NiAgCu2 (I4/mmm)

The starting structure is that of Cu (Fm-3m), with 1/4 of the Cu replaced by Ni and 1/4 of the Cu replaced by Ag in one ordered arrangement.

How was it computed?
Structure relaxed by PBEsol in our DFT code. Also run on that structure: r2SCAN (VASP). Relaxed separately: the machine-learned potential SevenNet-0.

Computing times, on virtual CPUs of a shared Intel Xeon (Granite Rapids) server
Method | k-points | One run
PBEsol (our DFT code) | 13×13×13 | 1.8 min on 1 CPU
r2SCAN (VASP) | 13×13×13 | not given
SevenNet-0 | n/a | under 1 s on 1 CPU
One run is the wall time to compute the 4-atom cell from scratch, at fixed geometry with those k-points, plus any analysis of its bands, orbitals and charges, which differs between methods.

The density of states is a broadened average over interpolated bands, and can be 20% or more from the value at the Fermi level itself. The properties listed below are for a state with no moment on Ni.

Where are the atoms?
{"space_group": "I4/mmm (No. 139)", "abc_angstrom": [3.727, 3.727, 7.134], "angles": [90, 90, 90], "sites": [["Ni", "2b", 0, 0, 0.5], ["Cu", "4d", 0, 0.5, 0.25], ["Ag", "2a", 0, 0, 0]]}

What is known of its stability?
At 0 K, SevenNet-0 finds no imaginary vibration in a supercell of 32 atoms. In PBEsol it is unstable against its elements.

What does the calculation predict?
Property | Method and value
Formation energy (eV/atom) | PBEsol gives 0.127, SevenNet-0 gives 0.140
Volume per atom (Å³) | PBEsol gives 12.39, SevenNet-0 gives 13.08
Bulk modulus (GPa) | SevenNet-0 gives 130
Density of states within 0.4 eV of E_F (states/eV per atom) | PBEsol gives 0.55, r2SCAN gives 0.50

It has no band gap in PBEsol.